Zr2Nb2VN5 (P3m1)

This crystal was built from Ta2Nb2VN5 (P3m1; itself made from NbN by substitution) by replacing Ta by Zr.

Method
The geometry is from r2SCAN (our DFT code, 500 eV cutoff) under symmetry constraints. Values from PBEsol (our DFT code) follow a separate relaxation.

Computing times, on virtual CPUs of a shared AMD EPYC server
Method | k-points | One run
r2SCAN (our DFT code) | 12×12×2 | 46 s on 1 CPU
PBEsol (our DFT code) | 12×12×2 | 31 s on 1 CPU
MS-PBEl (VASP) | 12×12×2 | not given
rSCAN (VASP) | 12×12×2 | not given
HSE06 (our DFT code) | 11×11×2 | 83 s on 4 CPUs
HISS (our DFT code) | 11×11×2 | 60 s on 4 CPUs
PBEsol+DMFT (w2dynamics) | 16×16×4 | not given
One run is the wall time to compute the 10-atom cell from scratch, at fixed geometry with those k-points, plus any analysis of its bands, orbitals and charges, which differs between methods. DMFT's k-points and times are for primitive cells, which can have fewer atoms, and one run covers its bands and all the iterations of its loop.

The resistivity is only the part that phonons cause in a perfect, ordered crystal, by the Boltzmann equation with harmonic phonons and no thermal expansion. In tests, half of 74 compounds measured 1.1 to 2 times r2SCAN's value, or 1.2 to 2.1 times PBEsol's, in part from their defects. A quarter measured more, carbides often several times as much, and a few about a third less than was computed. The mean over directions is the inverse of the mean conductivity, and is near a polycrystal's value.

Properties
Property | r2SCAN | PBEsol
Formation energy (eV/atom) | −1.334 | −1.344
Volume per atom (Å³) | 10.95 | 10.73
Resistivity from phonons at 300 K (mean over directions), in μΩ cm | 42.0 | 30.3
Bulk modulus (GPa) | n/a | 291

It has no band gap in r2SCAN, and the states at the Fermi level are mainly Zr d and Nb d. It has none in HSE06 or HISS either. Dynamical mean-field theory (PBEsol+DMFT in w2dynamics; U = 3.1 eV and J = 0.48 eV on Nb d; U = 5.8 eV and J = 0.64 eV on V d; a static U of 6 eV on N p) describes the paramagnet at 600 K. Such results depend on U and J, and some true Mott insulators stay metals. The paramagnet is a Fermi liquid. It has a mass enhancement of 1.1 and no large unscreened d moment.

Stability
At 0 K, r2SCAN finds no imaginary vibration in a supercell of 500 atoms.

Structure
Trigonal, P3m1 (No. 156), with a = 2.980 Å, c = 14.234 Å
N 1a (0, 0, 0.9900), 1a (0, 0, 0.2043), 1a (0, 0, 0.3997), 1a (0, 0, 0.6135), 1a (0, 0, 0.7927)
V 1b (1/3, 2/3, 0.7011)
Nb 1b (1/3, 2/3, 0.3020), 1b (1/3, 2/3, 0.8926)
Zr 1b (1/3, 2/3, 0.0975), 1b (1/3, 2/3, 0.5066)